Relaxed structures: Ge3Si2C

The amount of Bi in Ge3Si2C was varied, by putting it in place of one Ge atom (next to 2 C) in cells of 30 and 12 atoms. In each cell the atoms and the lattice relaxed.

Bi substituting for Ge (next to 2 C) in Ge3Si2C (Imm2), 6.67% Bi, relaxed in LDA:
30
Lattice="2.5826 -5.4634 5.5972 -2.5826 -5.4634 -5.5972 5.1771 0 -7.4684" pbc="T T T"
Bi 3.012 -5.463 -11.181
C 4.055 -5.463 -8.914
Ge 1.299 -7.309 -7.517
Ge 1.299 -3.617 -7.517
Ge 2.891 -5.463 -7.313
C -1.079 -5.463 -6.03
Si -0.122 -7.014 -5.688
Si -0.122 -3.913 -5.688
Ge 3.714 -9 -5.606
Si 5.01 -7.025 -5.578
Si 5.01 -3.902 -5.578
Ge 3.714 -1.927 -5.606
C 3.961 -5.463 -5.509
Si 2.361 -9.34 -3.733
Ge 6.467 -7.283 -3.746
Ge 1.191 -7.231 -3.708
Ge 2.876 -5.463 -3.696
Ge 1.191 -3.696 -3.708
Ge 6.467 -3.644 -3.746
Si 2.361 -1.587 -3.733
Si 5.007 -7.006 -1.92
C 3.949 -5.463 -1.873
Si 5.007 -3.921 -1.92
Si -0.155 -7.017 -1.751
Si -0.155 -3.91 -1.751
Ge 1.3 -7.321 0.043
Ge 2.877 -5.463 -0.033
Ge 1.3 -3.606 0.043
C 3.948 -5.463 1.762
Ge 2.907 -5.463 3.567

Bi substituting for Ge (next to 2 C) in Ge3Si2C (Imm2), 16.7% Bi, relaxed in LDA:
12
Lattice="-2.5913 -5.4952 1.9301 -2.5913 5.4952 1.9301 -5.1883 0 -3.868" pbc="T T T"
Ge -6.601 -2.001 -1.964
Bi -4.792 0 -1.961
Ge -6.601 2.001 -1.964
C -8.88 0 -0.312
Si -7.881 -1.542 -0.057
Si -7.881 1.542 -0.057
Ge -3.985 -3.707 0.02
Si -2.803 -1.593 0.048
Si -2.803 1.593 0.048
Ge -3.985 3.707 0.02
C -3.741 0 0.31
Ge -4.87 0 1.954
